Crystal record: ZrPt6P (P4/mmm)

This crystal was derived from ZrPt6Sb (P4/mmm) by replacing Sb by P.

VASP relaxed the cell in r2SCAN, with PBE PAW potentials (P, Zr_sv, Pt), a 450 eV cutoff, Gaussian smearing of 0.1 eV. That geometry also served for the hybrid HSE06 (VASP). A copy was also relaxed with PBEsol (VASP) and the machine-learned potential MACE-MPA-0.

Computing times, on virtual CPUs of a shared Intel Xeon server
Method | k-points | One run
r2SCAN (VASP) | 9×9×5 | not given
r2SCAN (GPAW) | 9×9×5 | 2.2 min on 8 CPUs
PBEsol (VASP) | 9×9×5 | not given
revTPSS (VASP) | 9×9×5 | not given
MS0 (VASP) | 9×9×5 | not given
HSE06 (VASP) | 8×8×4 | not given
MACE-MPA-0 | n/a | under 1 s on 1 CPU
One run is the wall time to compute the 8-atom cell from scratch, at fixed geometry with those k-points, plus any analysis of its bands, orbitals and charges, which differs between methods. HSE06 (VASP) takes its exact exchange from every second k-point along each axis.

A machine-learned potential finds that this structure, once disturbed, distorts and gains at least 125 meV per atom. The formation energy's elemental references include orthorhombic P. HSE06 tends to make a metal's bands too wide and its moments too large, so a GGA is often nearer to measurement. The density of states is a broadened average over interpolated bands, and can be 20% or more from the value at the Fermi level itself.

The crystal is tetragonal (P4/mmm). Its primitive cell in extended XYZ format, in Å:
8
Lattice="3.9847 0 0 0 3.9847 0 0 0 7.9234" pbc="T T T"
Zr 0 0 0
P 0 0 3.962
Pt 1.992 1.992 0
Pt 1.992 1.992 3.962
Pt 0 1.992 2.005
Pt 0 1.992 5.918
Pt 1.992 0 2.005
Pt 1.992 0 5.918

Property | r2SCAN | HSE06 | PBEsol | MACE-MPA-0
Formation energy (eV/atom) | −0.452 | n/a | −0.463 | −0.477
Volume per atom (Å³) | 15.73 | n/a | 15.38 | 15.88
Bulk modulus (GPa) | n/a | n/a | n/a | 220
Density of states at E_F (states/eV per atom) | 0.84 | 0.48 | 0.89 | n/a

It has no band gap in r2SCAN, and the states at the Fermi level are mainly Pt d. It has none in HSE06 either.

At 0 K, MACE-MPA-0 finds it unstable, with imaginary vibration at the zone centre (down to 204i cm⁻¹).